Relaxed structures: Mg2Si

Superlattices of Mg2Si and Zn2Si were built with (110) interfaces. Each has n planes of Mg and then n of Zn, and n was varied. Each stands free: its atoms and lattice relaxed, so the two kinds of layer share one in-plane lattice. The two pure crystals are given unstrained, in the same structure.

Mg2Si (Fm-3m), relaxed in PBEsol (VASP):
{"group": "Fm-3m", "cell": {"a": 6.325}, "sites": [["Mg", "8c", 0.25, 0.25, 0.25], ["Si", "4a", 0, 0, 0]]}

Mg2Si (Fm-3m), relaxed in OFR2 (VASP):
{"group": "Fm-3m", "cell": {"a": 6.303}, "sites": [["Mg", "8c", 0.25, 0.25, 0.25], ["Si", "4a", 0, 0, 0]]}

MgZnSi (P42/mmc), 1 + 1 superlattice, relaxed in r2SCAN (GPAW):
{"group": "P4_2/mmc", "cell": {"a": 4.27, "c": 6.216}, "sites": [["Mg", "2e", 0, 0, 0.25], ["Si", "2c", 0, 0.5, 0], ["Zn", "2f", 0.5, 0.5, 0.25]]}

MgZnSi (P42/mmc), 1 + 1 superlattice, relaxed in OFR2 (VASP):
{"group": "P4_2/mmc", "cell": {"a": 4.242, "c": 6.192}, "sites": [["Mg", "2e", 0, 0, 0.25], ["Si", "2c", 0, 0.5, 0], ["Zn", "2f", 0.5, 0.5, 0.25]]}

MgZnSi (P42/mmc), 1 + 1 superlattice, relaxed in HSE06 (VASP):
{"group": "P4_2/mmc", "cell": {"a": 4.297, "c": 6.216}, "sites": [["Mg", "2e", 0, 0, 0.25], ["Si", "2c", 0, 0.5, 0], ["Zn", "2f", 0.5, 0.5, 0.25]]}

MgZnSi (Pmmn), 2 + 2 superlattice, relaxed in HSE06 (VASP):
{"group": "Pmmn", "origin": 2, "cell": {"a": 4.327, "b": 6.17, "c": 8.583}, "sites": [["Mg", "4e", 0.25, 0.0028, 0.367], ["Si", "2a", 0.25, 0.25, 0.1116], ["Si", "2a", 0.25, 0.25, 0.6367], ["Zn", "4e", 0.25, 0.5061, 0.881]]}

Zn2Si (Fm-3m), relaxed in PBEsol (VASP):
{"group": "Fm-3m", "cell": {"a": 5.817}, "sites": [["Si", "4a", 0, 0, 0], ["Zn", "8c", 0.25, 0.25, 0.25]]}

Zn2Si (Fm-3m), relaxed in OFR2 (VASP):
{"group": "Fm-3m", "cell": {"a": 5.812}, "sites": [["Si", "4a", 0, 0, 0], ["Zn", "8c", 0.25, 0.25, 0.25]]}

Zn2Si (Fm-3m), relaxed in HSE06 (VASP):
{"group": "Fm-3m", "cell": {"a": 5.901}, "sites": [["Si", "4a", 0, 0, 0], ["Zn", "8c", 0.25, 0.25, 0.25]]}
